Computed properties of HfZr2MoN4 (P-6m2)

This crystal was built from HfZr2TiN4 (P-6m2; itself made from HfN by substitution) by replacing Ti by Mo.

Method
The DFT code relaxed the cell in r2SCAN, with the DFT code's soft PAW datasets, plane waves to 500 eV, Gaussian smearing of 0.1 eV. A copy was also relaxed with the hybrid HSE06.

Computing times, on virtual CPUs of a shared AMD EPYC server
Method | k-points | One run
r2SCAN | 15×15×4 | 88 s on 1 CPU
r2SCAN+SOC | 15×15×4 | 3.3 min on 6 CPUs
HSEsol | 12×12×3 | 68 s on 4 CPUs
HSE06 | 12×12×3 | 57 s on 6 CPUs
PBEsol+DMFT (w2dynamics) | 20×20×4 | not given
One run is the wall time to compute the 8-atom cell from scratch, at fixed geometry with those k-points, plus any analysis of its bands, orbitals and charges, which differs between methods. DMFT's k-points and times are for primitive cells, which can have fewer atoms, and one run covers its bands and all the iterations of its loop.

The resistivity is only the part that phonons cause in a perfect, ordered crystal, by the Boltzmann equation with harmonic phonons and no thermal expansion. In tests, half of 74 compounds measured 1.1 to 2 times r2SCAN's value, or 1.2 to 2.1 times PBEsol's, in part from their defects. A quarter measured more, carbides often several times as much, and a few about a third less than was computed. Spin-orbit coupling is left out, and can matter with Hf: in tests with Ta, W, Re, Ir and Pt, leaving it out put the resistivity 4 to 36% low. With a mean free path under about 3 nm a real metal's resistivity begins to saturate. That is left out, and may be why PBEsol puts titanium's and vanadium's about 25% high. Vanadium's is 60% high in r2SCAN, which makes its coupling too strong. The mean over directions is the inverse of the mean conductivity, and is near a polycrystal's value. HSE06 tends to make a metal's bands too wide and its moments too large, so a GGA is often nearer to measurement.

Structure
The crystal is hexagonal (P-6m2). Its primitive cell in extended XYZ format, in Å:
8
Lattice="3.0876 0 0 -1.5438 2.674 0 0 0 11.0344" pbc="T T T"
N 1.544 0.891 9.687
N 1.544 0.891 1.348
N 1.544 0.891 4.241
N 1.544 0.891 6.794
Mo 0 0 5.517
Zr 0 1.783 2.741
Zr 0 1.783 8.293
Hf 0 0 0

Properties
Property | r2SCAN | HSE06
Formation energy (eV/atom) | −1.412 | −1.294
Volume per atom (Å³) | 11.39 | 11.23
Resistivity from phonons at 300 K (mean over directions), in μΩ cm | 127.3 | n/a

It has no band gap in r2SCAN, and the states at the Fermi level are mainly Zr d and Mo d. It has none in HSEsol or HSE06 either. Dynamical mean-field theory (PBEsol+DMFT in w2dynamics; U = 3.7 eV and J = 0.53 eV on Mo d; a static U of 6 eV on N p) describes the paramagnet at 600 K. Such results depend on U and J, and some true Mott insulators stay metals. The paramagnet is a Fermi liquid. It has a mass enhancement of 1.1 and no large unscreened d moment.

Stability
At 0 K, r2SCAN finds no imaginary vibration in a supercell of 400 atoms.